Relaxed structures: Sr2ZnWO6

In Sr2ZnWO6, a fraction x of the Sr atoms was replaced by Ba. Every composition used one cell of 10 atoms with 2 of these sites, and the atoms and the lattice relaxed.

Sr2ZnWO6 (Fm-3m), unstable to distortion according to a learned potential, relaxed in PBEsol (ABINIT):
{"group": "Fm-3m", "cell": {"a": 7.911}, "sites": [["O", "24e", 0, 0, 0.2587], ["Sr", "8c", 0.25, 0.25, 0.25], ["W", "4b", 0, 0, 0.5], ["Zn", "4a", 0, 0, 0]]}

Sr2ZnWO6 (Fm-3m), unstable to distortion according to a learned potential, relaxed in LDA (VASP):
{"group": "Fm-3m", "cell": {"a": 7.859}, "sites": [["O", "24e", 0, 0, 0.2573], ["Sr", "8c", 0.25, 0.25, 0.25], ["W", "4b", 0, 0, 0.5], ["Zn", "4a", 0, 0, 0]]}

BaSrZnWO6 (F-43m), relaxed in LDA (VASP):
{"group": "F-43m", "cell": {"a": 7.94}, "sites": [["Ba", "4d", 0.25, 0.25, 0.75], ["O", "24f", 0, 0, 0.2587], ["Sr", "4c", 0.25, 0.25, 0.25], ["W", "4b", 0, 0, 0.5], ["Zn", "4a", 0, 0, 0]]}
